Ba2RuHgO6 (Fm-3m)

Ba2RuHgO6 was modelled from Sr2RuZnO6 (I4/m) by replacing Sr by Ba, then replacing Zn by Hg.

r2SCAN: meta-GGA DFT (our DFT code), gave the structure
PBEsol: plane-wave DFT (our DFT code), relaxed for itself
MACE-MPA-0: machine-learned potential, relaxed for itself

Computing times, on virtual CPUs of a shared AMD EPYC server
Method | k-points | One run
r2SCAN (our DFT code) | 7×7×7 | 60 s on 1 CPU
r2SCAN (VASP) | 7×7×7 | not given
PBEsol (our DFT code) | 7×7×7 | 30 s on 1 CPU
LAK (VASP) | 7×7×7 | not given
MACE-MPA-0 | n/a | under 1 s on 1 CPU
PBEsol+DMFT (w2dynamics) | 10×10×10 | not given
One run is the wall time to compute the 10-atom cell from scratch, at fixed geometry with those k-points, plus any analysis of its bands, orbitals and charges, which differs between methods. DMFT's k-points and times are for primitive cells, which can have fewer atoms, and one run covers its bands and all the iterations of its loop.

A machine-learned potential finds that this structure, once disturbed, distorts and gains at least 47 meV per atom. r2SCAN tends to overstate a metal's moments. r2SCAN often misses the gap of magnetic compounds like this one. Bulk Ba2RuHgO6 was computed with parallel spins. At its relaxed geometry under PBEsol, the lower of two antiparallel starts ends within 15 meV per magnetic atom, so the true order is left open.

Method | Formation energy (eV/atom) | Spin moment per atom (μB) | Volume per atom (Å³) | Bulk modulus (GPa)
r2SCAN | −1.747 | 0.20 | 14.79 | n/a
PBEsol | −1.627 | 0.20 | 14.50 | 126
MACE-MPA-0 | −1.657 | n/a | 15.39 | 105

It has no band gap in r2SCAN, and the states at the Fermi level are mainly O p and Ru d. The hybrid HSE12s in our DFT code has no result, as its electronic state failed the program's own checks. The hybrid HSE06 in our DFT code has no result, as its electronic state failed the program's own checks. Dynamical mean-field theory (PBEsol+DMFT in w2dynamics; U = 4.8 eV and J = 0.62 eV on Ru d; a static U of 8 eV on O p) describes the paramagnet at 600 K. Such results depend on U and J, and some true Mott insulators stay metals. The paramagnet is a metal whose quasiparticles are damped, so its mass enhancement is rough. It has a mass enhancement of 2.7 and unscreened d moments of up to 1.9 μB.

At 0 K, PBEsol finds it unstable, with imaginary vibration at the zone centre (down to 135i cm⁻¹).

data_Ba2RuHgO6
_symmetry_space_group_name_H-M 'Fm-3m'
_symmetry_Int_Tables_number 225
_cell_length_a 8.395
_cell_length_b 8.395
_cell_length_c 8.395
_cell_angle_alpha 90
_cell_angle_beta 90
_cell_angle_gamma 90
loop_
_atom_site_label
_atom_site_fract_x
_atom_site_fract_y
_atom_site_fract_z
O1 0 0 0.2721
Hg1 0 0 0
Ba1 0.25 0.25 0.25
Ru1 0 0 0.5